Relaxed structures: Hg3TeSe2

A uniaxial stress strained Hg3TeSe2 along [001]. Positive strain is tensile. Indices refer to the conventional cell of the ordered crystal (Cmc21). On the hexagonal axes of the simpler crystal in which Te and Se aren't told apart, [001] is of the type <0001>. The atoms and the rest of the lattice relaxed, so that the only stress is the imposed one.

Hg3TeSe2 (Cmc21), relaxed in GAM (VASP):
{"group": "Cmc2_1", "cell": {"a": 13.853, "b": 7.993, "c": 7.593}, "sites": [["Hg", "4a", 0, 0.1793, 0.0259], ["Hg", "8b", 0.1721, 0.3385, 0.5029], ["Se", "8b", 0.1692, 0.3358, 0.135], ["Te", "4a", 0, 0.1709, 0.6387]]}

Hg3TeSe2 (Cmc21), -1% uniaxial strain along [001], relaxed in r2SCAN (VASP):
{"group": "Cmc2_1", "cell": {"a": 13.441, "b": 7.747, "c": 7.254}, "sites": [["Hg", "4a", 0, 0.1806, 0.0272], ["Hg", "8b", 0.1726, 0.3391, 0.5047], ["Se", "8b", 0.1692, 0.3357, 0.1338], ["Te", "4a", 0, 0.1707, 0.6363]]}

Hg3TeSe2 (Cmc21), -1% uniaxial strain along [001], relaxed in PBEsol (VASP):
{"group": "Cmc2_1", "cell": {"a": 13.33, "b": 7.688, "c": 7.188}, "sites": [["Hg", "4a", 0, 0.1809, 0.0268], ["Hg", "8b", 0.1727, 0.339, 0.5051], ["Se", "8b", 0.1691, 0.3359, 0.1338], ["Te", "4a", 0, 0.1702, 0.6357]]}

Hg3TeSe2 (Cmc21), -1% uniaxial strain along [001], relaxed in GAM (VASP):
{"group": "Cmc2_1", "cell": {"a": 13.888, "b": 8.013, "c": 7.517}, "sites": [["Hg", "4a", 0, 0.1794, 0.0263], ["Hg", "8b", 0.1723, 0.3387, 0.5042], ["Se", "8b", 0.169, 0.3357, 0.1342], ["Te", "4a", 0, 0.1709, 0.6372]]}

Hg3TeSe2 (Cmc21), -2% uniaxial strain along [001], relaxed in r2SCAN (VASP):
{"group": "Cmc2_1", "cell": {"a": 13.484, "b": 7.771, "c": 7.18}, "sites": [["Hg", "4a", 0, 0.1808, 0.0278], ["Hg", "8b", 0.1729, 0.3393, 0.5068], ["Se", "8b", 0.169, 0.3355, 0.1325], ["Te", "4a", 0, 0.1706, 0.6339]]}

Hg3TeSe2 (Cmc21), -2% uniaxial strain along [001], relaxed in PBEsol (VASP):
{"group": "Cmc2_1", "cell": {"a": 13.374, "b": 7.711, "c": 7.116}, "sites": [["Hg", "4a", 0, 0.1809, 0.0278], ["Hg", "8b", 0.1729, 0.3391, 0.507], ["Se", "8b", 0.1689, 0.3357, 0.1324], ["Te", "4a", 0, 0.1701, 0.6337]]}

Hg3TeSe2 (Cmc21), -2% uniaxial strain along [001], relaxed in GAM (VASP):
{"group": "Cmc2_1", "cell": {"a": 13.929, "b": 8.035, "c": 7.441}, "sites": [["Hg", "4a", 0, 0.1795, 0.0269], ["Hg", "8b", 0.1724, 0.3389, 0.5057], ["Se", "8b", 0.169, 0.3356, 0.1331], ["Te", "4a", 0, 0.1708, 0.6357]]}

Hg3TeSe2 (Cmc21), -3% uniaxial strain along [001], relaxed in r2SCAN (VASP):
{"group": "Cmc2_1", "cell": {"a": 13.527, "b": 7.796, "c": 7.107}, "sites": [["Hg", "4a", 0, 0.1809, 0.0285], ["Hg", "8b", 0.1731, 0.3395, 0.509], ["Se", "8b", 0.1689, 0.3354, 0.1311], ["Te", "4a", 0, 0.1704, 0.6315]]}

Hg3TeSe2 (Cmc21), -3% uniaxial strain along [001], relaxed in PBEsol (VASP):
{"group": "Cmc2_1", "cell": {"a": 13.418, "b": 7.735, "c": 7.043}, "sites": [["Hg", "4a", 0, 0.1811, 0.0283], ["Hg", "8b", 0.1732, 0.3393, 0.5094], ["Se", "8b", 0.1687, 0.3356, 0.1311], ["Te", "4a", 0, 0.1699, 0.631]]}

Hg3TeSe2 (Cmc21), -3% uniaxial strain along [001], relaxed in GAM (VASP):
{"group": "Cmc2_1", "cell": {"a": 13.967, "b": 8.058, "c": 7.365}, "sites": [["Hg", "4a", 0, 0.1798, 0.0275], ["Hg", "8b", 0.1726, 0.3391, 0.5074], ["Se", "8b", 0.1689, 0.3355, 0.1321], ["Te", "4a", 0, 0.1707, 0.6339]]}

Hg3TeSe2 (Cmc21), -3% uniaxial strain along [001], other dimensions held, relaxed in r2SCAN (VASP):
{"group": "Cmc2_1", "cell": {"a": 13.399, "b": 7.724, "c": 7.107}, "sites": [["Hg", "4a", 0, 0.181, 0.0288], ["Hg", "8b", 0.1729, 0.3392, 0.5073], ["Se", "8b", 0.169, 0.3357, 0.1318], ["Te", "4a", 0, 0.1704, 0.6334]]}

Hg3TeSe2 (Cmc21), -3% uniaxial strain along [001], other dimensions held, relaxed in PBEsol (VASP):
{"group": "Cmc2_1", "cell": {"a": 13.288, "b": 7.665, "c": 7.043}, "sites": [["Hg", "4a", 0, 0.1811, 0.029], ["Hg", "8b", 0.1728, 0.339, 0.5073], ["Se", "8b", 0.169, 0.3359, 0.1317], ["Te", "4a", 0, 0.1699, 0.6333]]}

Hg3TeSe2 (Cmc21), -3% uniaxial strain along [001], other dimensions held, relaxed in GAM (VASP):
{"group": "Cmc2_1", "cell": {"a": 13.855, "b": 7.992, "c": 7.365}, "sites": [["Hg", "4a", 0, 0.1797, 0.0275], ["Hg", "8b", 0.1725, 0.3389, 0.5064], ["Se", "8b", 0.169, 0.3357, 0.1326], ["Te", "4a", 0, 0.1707, 0.6349]]}
